Relaxed structures: SnGeSSe

A uniaxial stress strained a sheet of SnGeSSe along a shortest lattice vector. Positive strain is tensile. The atoms and the rest of the lattice relaxed, so that the only stress is the imposed one.

A sheet of SnGeSSe, relaxed in PBEsol (Quantum ESPRESSO):
8
Lattice="3.956 0 0 0 4.1725 0 0 0 21.3224" pbc="T T F"
Se 2.967 2.016 6.61
Ge 0.989 3.767 6.657
S 0.989 4.006 9.037
Sn 2.967 1.634 9.307
Sn 0.989 2.353 12.015
S 2.967 4.153 12.286
Ge 2.967 0.219 14.666
Se 0.989 1.97 14.712

A sheet of SnGeSSe, -1% uniaxial strain along a shortest lattice vector, relaxed in PBEsol (Quantum ESPRESSO):
8
Lattice="3.917 0 0 0 4.2051 0 0 0 21.3224" pbc="T T F"
Se 2.938 2.028 6.613
Ge 0.979 3.783 6.654
S 0.979 4.03 9.036
Sn 2.938 1.63 9.311
Sn 0.979 2.387 12.011
S 2.938 4.192 12.287
Ge 2.938 0.234 14.668
Se 0.979 1.99 14.71

A sheet of SnGeSSe, +1% uniaxial strain along a shortest lattice vector, relaxed in PBEsol (Quantum ESPRESSO):
8
Lattice="3.9961 0 0 0 4.1383 0 0 0 21.3224" pbc="T T F"
Se 2.997 2.003 6.608
Ge 0.999 3.75 6.66
S 0.999 3.98 9.038
Sn 2.997 1.637 9.303
Sn 0.999 2.317 12.019
S 2.997 4.112 12.284
Ge 2.997 0.204 14.662
Se 0.999 1.951 14.714

A sheet of SnGeSSe, +2% uniaxial strain along a shortest lattice vector, relaxed in PBEsol (Quantum ESPRESSO):
8
Lattice="4.0357 0 0 0 4.1072 0 0 0 21.3224" pbc="T T F"
Se 3.027 1.992 6.607
Ge 1.009 3.734 6.664
S 1.009 3.957 9.04
Sn 3.027 1.64 9.3
Sn 1.009 2.284 12.022
S 3.027 4.074 12.282
Ge 3.027 0.19 14.658
Se 1.009 1.932 14.715

A sheet of SnGeSSe, +2% uniaxial strain along a shortest lattice vector, other dimensions held, relaxed in PBEsol (Quantum ESPRESSO):
8
Lattice="4.0357 0 0 0 4.1705 0 0 0 21.3224" pbc="T T F"
Se 3.027 2.033 6.631
Ge 1.009 3.766 6.681
S 1.009 4.019 9.055
Sn 3.027 1.627 9.317
Sn 1.009 2.357 12.005
S 3.027 4.136 12.268
Ge 3.027 0.218 14.641
Se 1.009 1.951 14.691
